Relaxed structures: ZrTiO4

Biaxial strain was applied to ZrTiO4 in the (001) plane. Positive strain is tensile. The atoms and the rest of the lattice relaxed, so that the only stress is the imposed one.

ZrTiO4 (I-4m2), -1.6% biaxial strain in the (001) plane, relaxed in PBE (VASP):
{"group": "I-4m2", "cell": {"a": 3.857, "c": 10.492}, "sites": [["O", "4e", 0, 0, 0.2107], ["O", "4f", 0, 0.5, 0.0591], ["Ti", "2c", 0, 0.5, 0.25], ["Zr", "2a", 0, 0, 0]]}

ZrTiO4 (I-4m2), -0.8% biaxial strain in the (001) plane, relaxed in PBE (VASP):
{"group": "I-4m2", "cell": {"a": 3.888, "c": 10.375}, "sites": [["O", "4e", 0, 0, 0.212], ["O", "4f", 0, 0.5, 0.0578], ["Ti", "2c", 0, 0.5, 0.25], ["Zr", "2a", 0, 0, 0]]}

ZrTiO4 (I-4m2), +0.8% biaxial strain in the (001) plane, relaxed in PBE (VASP):
{"group": "I-4m2", "cell": {"a": 3.951, "c": 10.158}, "sites": [["O", "4e", 0, 0, 0.2143], ["O", "4f", 0, 0.5, 0.0551], ["Ti", "2c", 0, 0.5, 0.25], ["Zr", "2a", 0, 0, 0]]}

ZrTiO4 (I-4m2), +1.6% biaxial strain in the (001) plane, relaxed in PBE (VASP):
{"group": "I-4m2", "cell": {"a": 3.982, "c": 10.059}, "sites": [["O", "4e", 0, 0, 0.2154], ["O", "4f", 0, 0.5, 0.0539], ["Ti", "2c", 0, 0.5, 0.25], ["Zr", "2a", 0, 0, 0]]}

ZrTiO4 (I-4m2), +1.6% biaxial strain in the (001) plane, other dimensions held, relaxed in PBE (VASP):
{"group": "I-4m2", "cell": {"a": 3.982, "c": 10.264}, "sites": [["O", "4e", 0, 0, 0.2129], ["O", "4f", 0, 0.5, 0.0559], ["Ti", "2c", 0, 0.5, 0.25], ["Zr", "2a", 0, 0, 0]]}
